Relaxed structures: FeCo

Films of FeCo with (010) faces were cut to different thicknesses. Each has the bulk's composition, and bare surfaces. Indices refer to the conventional cell of the ordered crystal (Cmmm). On the cubic axes of the simpler crystal in which Co and Fe aren't told apart, (010) is of the type {110}. The in-plane lattice was held at the bulk's, and all atoms relaxed.

The (010) surface of FeCo (Cmmm), 4.0 Å film, spin-polarized, relaxed in PBE (VASP):
4
Lattice="3.9977 0 0 0 2.8239 0 0 0 15.0211" pbc="T T F"
Fe 1.999 0 6.484
Co 0 1.412 6.586
Co 0 0 8.435
Fe 1.999 1.412 8.537

The (010) surface of FeCo (Cmmm), 8.1 Å film, spin-polarized, relaxed in PBE (VASP):
8
Lattice="3.9977 0 0 0 2.8239 0 0 0 19.0634" pbc="T T F"
Fe 1.999 0 6.44
Co 0 1.412 6.608
Co 0 0 8.515
Fe 1.999 1.412 8.51
Co 0 1.412 10.549
Fe 1.999 0 10.553
Co 0 0 12.455
Fe 1.999 1.412 12.623

The (010) surface of FeCo (Cmmm), 12.1 Å film, spin-polarized, relaxed in PBE (VASP):
12
Lattice="3.9977 0 0 0 2.8239 0 0 0 23.1056" pbc="T T F"
Fe 1.999 0 6.457
Co 0 1.412 6.613
Co 0 0 8.529
Fe 1.999 1.412 8.505
Fe 1.999 0 10.536
Co 0 1.412 10.547
Co 0 0 12.559
Fe 1.999 1.412 12.57
Fe 1.999 0 14.6
Co 0 1.412 14.577
Co 0 0 16.492
Fe 1.999 1.412 16.649

The (010) surface of FeCo (Cmmm), 16.2 Å film, spin-polarized, relaxed in PBE (VASP):
16
Lattice="3.9977 0 0 0 2.8239 0 0 0 27.1478" pbc="T T F"
Fe 1.999 0 6.455
Co 0 1.412 6.613
Co 0 0 8.528
Fe 1.999 1.412 8.503
Fe 1.999 0 10.536
Co 0 1.412 10.549
Co 0 0 12.567
Fe 1.999 1.412 12.565
Fe 1.999 0 14.583
Co 0 1.412 14.581
Co 0 0 16.599
Fe 1.999 1.412 16.612
Fe 1.999 0 18.644
Co 0 1.412 18.62
Co 0 0 20.534
Fe 1.999 1.412 20.693
